Relaxed structures: Se2Cl

In Se2Cl, one Se atom in 24 (3-fold site) was replaced by P, Sb or Te. All runs used one cell of 36 atoms, in which the atoms and the lattice relaxed.

Se2Cl (C2/m), relaxed in r2SCAN+D3(BJ):
{"group": "C2/m", "cell": {"a": 12.578, "b": 3.569, "c": 7.603, "beta": 115.46}, "sites": [["Cl", "4i", 0.1881, 0, 0.6617], ["Se", "4i", 0.0478, 0, 0.1782], ["Se", "4i", 0.0722, 0.5, 0.7621]]}

Se2Cl (C2/m), relaxed in rVV10:
{"group": "C2/m", "cell": {"a": 12.556, "b": 3.651, "c": 7.708, "beta": 118.74}, "sites": [["Cl", "4i", 0.1994, 0, 0.6721], ["Se", "4i", 0.0483, 0, 0.189], ["Se", "4i", 0.0775, 0.5, 0.7672]]}

P substituting for Se (3-fold site) in Se2Cl (C2/m), 1 in 24, relaxed in r2SCAN+D3(BJ):
36
Lattice="3.4003 5.3612 6.5199 -3.4003 5.3612 -6.5199 -12.7586 0 0.6671" pbc="T T T"
Se -3.353 5.441 -5.274
Se -11.413 5.355 -4.572
Cl -6.865 5.211 -4.065
Cl -2.939 1.773 -1.98
Cl -2.939 5.375 -1.98
Cl -2.972 8.935 -2.02
Cl -9.367 3.574 -1.689
Cl -9.332 7.135 -1.725
Se -4.753 7.153 -1.369
Se -4.725 3.574 -1.287
Se -6.48 8.935 -1.054
Se -11.135 1.798 -1.008
Se -11.135 5.35 -1.008
Se -11.128 8.935 -0.973
Se -6.422 1.803 -0.876
Se -6.422 5.346 -0.876
Se -12.814 3.574 -0.521
Se -12.804 7.163 -0.529
P 0.091 3.574 1.21
Se 0.048 7.068 1.246
Se -6.367 8.935 1.452
Se -6.288 1.753 1.585
Se -1.465 1.92 1.576
Se -1.465 5.228 1.576
Se -6.288 5.396 1.585
Se -1.895 8.935 1.789
Se -8.013 7.155 1.948
Se -7.992 3.574 2.029
Cl -3.517 3.574 2.498
Cl -3.465 7.298 2.455
Cl -9.846 8.935 2.559
Cl -9.753 1.838 2.685
Cl -9.753 5.31 2.685
Cl -5.932 5.374 4.795
Se -1.353 5.356 5.151
Se -9.403 5.346 5.991

P substituting for Se (3-fold site) in Se2Cl (C2/m), 1 in 24, relaxed in rVV10:
36
Lattice="3.2069 5.4695 6.4076 -3.2069 5.4695 -6.4076 -12.6564 0 0.9808" pbc="T T T"
Se -3.203 5.508 -5.104
Se -11.25 5.466 -4.245
Cl -6.801 5.364 -3.946
Cl -2.764 1.817 -1.921
Cl -2.764 5.476 -1.921
Cl -2.772 9.116 -1.902
Cl -9.13 3.646 -1.415
Cl -9.09 7.285 -1.434
Se -4.62 3.646 -1.183
Se -4.628 7.298 -1.234
Se -6.355 9.116 -0.884
Se -6.338 1.833 -0.798
Se -6.338 5.46 -0.798
Se -10.97 1.832 -0.692
Se -10.97 5.461 -0.692
Se -10.952 9.116 -0.693
Se -12.663 7.304 -0.275
Se -12.677 3.646 -0.206
P 0.045 3.646 1.295
Se 0.004 7.254 1.303
Se -1.563 1.949 1.608
Se -1.563 5.344 1.608
Se -6.352 9.116 1.738
Se -6.29 1.797 1.786
Se -6.29 5.495 1.786
Se -1.862 9.116 1.762
Se -8.003 3.646 2.189
Se -8.043 7.296 2.162
Cl -3.623 3.646 2.417
Cl -3.594 7.398 2.462
Cl -9.923 9.116 2.82
Cl -9.858 1.858 2.892
Cl -9.858 5.435 2.892
Cl -5.883 5.477 4.973
Se -1.421 5.465 5.173
Se -9.456 5.458 6.132

Sb substituting for Se (3-fold site) in Se2Cl (C2/m), 1 in 24, relaxed in r2SCAN+D3(BJ):
36
Lattice="3.3872 5.4064 6.5204 -3.3872 5.4064 -6.5204 -12.9218 0 0.7708" pbc="T T T"
Se -3.455 5.379 -5.355
Se -11.493 5.371 -4.494
Cl -7.018 5.247 -4.052
Cl -3.018 1.923 -1.848
Cl -3.018 5.286 -1.848
Cl -9.469 7.301 -1.661
Cl -9.432 3.604 -1.564
Se -4.615 3.604 -1.299
Se -5.007 7.207 -1.278
Se -6.677 9.011 -1.122
Se -11.242 9.011 -0.974
Se -11.275 1.832 -0.918
Se -11.275 5.376 -0.918
Se -6.528 1.744 -0.826
Se -6.528 5.465 -0.826
Se -12.953 7.167 -0.519
Se -12.872 3.604 -0.441
Se -0.068 7.235 1.166
Se -6.47 9.011 1.479
Se -6.372 1.808 1.636
Se -6.372 5.4 1.636
Se -1.41 1.832 1.653
Sb 0.526 3.604 1.702
Se -1.41 5.376 1.653
Se -2.105 9.011 1.719
Se -7.998 3.604 2.003
Se -8.106 7.244 2.026
Cl -3.63 7.368 2.468
Cl -9.884 9.011 2.538
Cl -9.895 1.751 2.747
Cl -9.895 5.457 2.747
Cl -3.53 3.604 2.755
Cl 0.557 3.604 4.309
Cl -6.082 5.314 4.859
Se -1.62 5.407 5.242
Se -9.566 5.448 6.001

Sb substituting for Se (3-fold site) in Se2Cl (C2/m), 1 in 24, relaxed in rVV10:
36
Lattice="3.1525 5.5082 6.3934 -3.1525 5.5082 -6.3934 -12.7057 0 1.1085" pbc="T T T"
Se -3.268 5.451 -5.095
Se -11.203 5.485 -4.172
Cl -6.939 5.395 -3.86
Cl -2.705 9.18 -1.891
Cl -2.786 1.884 -1.815
Cl -2.786 5.46 -1.815
Cl -9.109 7.381 -1.365
Cl -9.144 3.672 -1.337
Se -4.698 7.319 -1.158
Se -4.586 3.672 -1.147
Se -6.392 9.18 -0.855
Se -6.353 1.825 -0.732
Se -6.353 5.519 -0.732
Se -10.995 1.835 -0.615
Se -10.995 5.509 -0.615
Se -10.994 9.18 -0.649
Se -12.689 7.338 -0.208
Se -12.649 3.672 -0.125
Se -0.115 7.401 1.298
Sb 0.37 3.672 1.632
Se -1.602 1.831 1.691
Se -1.602 5.513 1.691
Se -1.983 9.18 1.728
Se -6.36 9.18 1.804
Se -6.286 1.841 1.871
Se -6.286 5.503 1.871
Se -7.955 3.672 2.193
Se -8.05 7.368 2.221
Cl -3.563 3.672 2.51
Cl -3.787 7.458 2.534
Cl -9.902 9.18 2.796
Cl -9.949 1.782 2.925
Cl -9.949 5.562 2.925
Cl -5.957 5.472 5.028
Se -1.545 5.534 5.235
Se -9.537 5.515 6.185

Te substituting for Se (3-fold site) in Se2Cl (C2/m), 1 in 24, relaxed in r2SCAN+D3(BJ):
36
Lattice="3.3655 5.3838 6.6908 -3.3655 5.3838 -6.6908 -12.6199 0 0.6998" pbc="T T T"
Se -3.348 5.35 -5.479
Se -11.279 5.37 -4.645
Cl -6.831 5.287 -4.182
Cl -13.015 7.138 -3.83
Cl -2.963 1.849 -2.088
Cl -2.963 5.329 -2.088
Cl -9.253 3.589 -1.801
Cl -9.261 7.206 -1.839
Se -4.638 3.589 -1.384
Se -4.774 7.16 -1.365
Se -10.996 1.788 -1.027
Se -10.996 5.39 -1.027
Se -11.021 8.973 -1.039
Se -6.381 1.774 -0.854
Se -6.381 5.404 -0.854
Se -6.439 8.973 -0.948
Se -12.645 3.589 -0.495
Se -12.689 7.17 -0.532
Se 0.018 7.212 1.212
Te 0.293 3.589 1.449
Se -6.254 8.973 1.507
Se -6.201 1.804 1.591
Se -6.201 5.374 1.591
Se -1.553 1.767 1.741
Se -1.553 5.411 1.741
Se -1.804 8.973 1.737
Se -7.844 3.589 2.045
Se -7.914 7.193 2.046
Cl -3.465 7.275 2.509
Cl -3.324 3.589 2.597
Cl -9.659 8.973 2.713
Cl -9.649 5.424 2.86
Cl 0.453 3.589 4.404
Cl -5.896 5.357 4.852
Se -1.408 5.402 5.326
Se -9.324 5.392 6.158

Te substituting for Se (3-fold site) in Se2Cl (C2/m), 1 in 24, relaxed in rVV10:
36
Lattice="3.1027 5.5018 6.5049 -3.1027 5.5018 -6.5049 -12.5481 0 1.1399" pbc="T T T"
Se -3.146 5.459 -5.211
Se -11.073 5.487 -4.233
Cl -6.74 5.438 -3.95
Cl -2.713 9.17 -1.98
Cl -2.753 1.858 -1.926
Cl -2.753 5.478 -1.926
Cl -9.018 3.668 -1.418
Cl -9.014 7.353 -1.425
Se -4.543 3.668 -1.17
Se -4.609 7.316 -1.151
Se -6.31 9.17 -0.752
Se -6.283 1.831 -0.713
Se -6.283 5.505 -0.713
Se -10.822 1.819 -0.605
Se -10.822 5.517 -0.605
Se -10.852 9.17 -0.613
Se -12.514 3.668 -0.129
Se -12.54 7.329 -0.145
Se -0.043 7.379 1.294
Te 0.207 3.668 1.474
Se -1.835 9.17 1.736
Se -1.683 1.798 1.751
Se -1.683 5.538 1.751
Se -6.272 9.17 1.822
Se -6.241 1.842 1.86
Se -6.241 5.494 1.86
Se -7.921 3.668 2.267
Se -7.971 7.35 2.272
Cl -3.502 3.668 2.564
Cl -3.637 7.399 2.555
Cl -9.789 9.17 3.001
Cl -9.807 1.794 3.092
Cl -9.807 5.541 3.092
Cl -5.911 5.484 5.08
Se -1.506 5.521 5.353
Se -9.437 5.509 6.36
